Crystal record: Te3MoO12 (Pmm2)

Te3MoO12 was built from W3MoO12 (Pmm2; itself made from WO3 by substitution) by replacing W by Te.

The geometry is from PBEsol (420 eV cutoff) under symmetry constraints. Values from the machine-learned potential CHGNet 0.3.0 and r2SCAN follow a separate relaxation.

Computing times, on virtual CPUs of a shared Intel Xeon (Granite Rapids) server
Method | k-points | One run
PBEsol | 6×3×8 | 3.1 min on 1 CPU
r2SCAN | 6×3×8 | 1.7 min on 1 CPU
CHGNet 0.3.0 | n/a | under 1 s on 1 CPU
One run is the wall time to compute the 16-atom cell from scratch, at fixed geometry with those k-points, plus any analysis of its bands, orbitals and charges, which differs between methods.

A machine-learned potential finds that this structure, once disturbed, distorts and gains at least 102 meV per atom. The density of states is a broadened average over interpolated bands, and can be 20% or more from the value at the Fermi level itself.

The crystal is orthorhombic (Pmm2). Its primitive cell in extended XYZ format, in Å:
16
Lattice="5.3578 0 0 0 10.7137 0 0 0 3.8224" pbc="T T T"
O 0 0 1.896
O 2.679 7.967 1.898
O 1.34 9.361 3.808
O 4.017 9.361 3.808
O 4.017 1.353 3.808
O 1.34 1.353 3.808
O 0 5.357 1.924
O 2.679 2.747 1.898
O 1.33 4.039 3.806
O 4.028 4.039 3.806
O 4.028 6.675 3.806
O 1.33 6.675 3.806
Mo 0 5.357 0.2
Te 0 0 3.807
Te 2.679 8.019 3.808
Te 2.679 2.694 3.808

At 0 K, CHGNet 0.3.0 finds it unstable, with imaginary vibration at the zone centre (down to 131i cm⁻¹).

Formation energy (eV/atom): PBEsol gives −1.019, r2SCAN gives −1.079
Volume per atom (Å³): PBEsol gives 13.71, CHGNet 0.3.0 gives 14.23, r2SCAN gives 13.40
Density of states within 0.4 eV of E_F (states/eV per atom): PBEsol gives 0.15, r2SCAN gives 0.07

It has no band gap in PBEsol, and the states at the Fermi level are mainly O p.